Computed properties of InBiSeTe2 (R3m)

This crystal was built from InSbSeTe2 (R3m; itself made from Sb2Te3 by substitution) by replacing Sb by Bi.

Structure relaxed by rVV10 in the program VASP. Also run on that structure: the hybrid HSE06 (our DFT code). Relaxed separately: r2SCAN+rVV10+SOC (our DFT code) and LDA (GPAW).

Computing times, on virtual CPUs of a shared Intel Xeon (Granite Rapids) server
Method | k-points | One run
rVV10 (VASP) | 10×10×10 | not given
LDA (GPAW) | 10×10×10 | not given
r2SCAN+rVV10+SOC (our DFT code) | 10×10×10 | 1.7 min on 16 CPUs
HSE06 (our DFT code) | 6×6×6 | 1.9 min on 8 CPUs
One run is the wall time to compute the 5-atom cell from scratch, at fixed geometry with those k-points, plus any analysis of its bands, orbitals and charges, which differs between methods.

The HSE06 k-mesh misses a band edge, which was reached by a step of 0.34 eV along the rVV10 bands. The geometry comes from the rVV10 functional, which tends to make lattice constants too large, by up to about 3%.

Property | Method and value
Band gap (eV) | rVV10 gives 0.17, HSE06 gives 0.54, LDA gives 0.00
Formation energy (eV/atom) | rVV10 gives −0.289, r2SCAN+rVV10+SOC gives −0.357, LDA gives −0.286
Volume per atom (Å³) | rVV10 gives 32.50, r2SCAN+rVV10+SOC gives 30.99, LDA gives 28.85

The crystal is trigonal (R3m). Its primitive cell in extended XYZ format, in Å:
5
Lattice="2.1682 3.7555 0 -2.1682 3.7555 0 0 -2.5037 9.9795" pbc="T T T"
Se 0 5.007 9.851
In 0 2.504 8.096
Bi 0 2.504 1.813
Te 0 0 6.559
Te 0 5.007 3.62

In has 3 Se at 3.06 and 3 Te at 2.94 Å; Bi has 3 Se at 3.17 and 3 Te at 3.09 Å.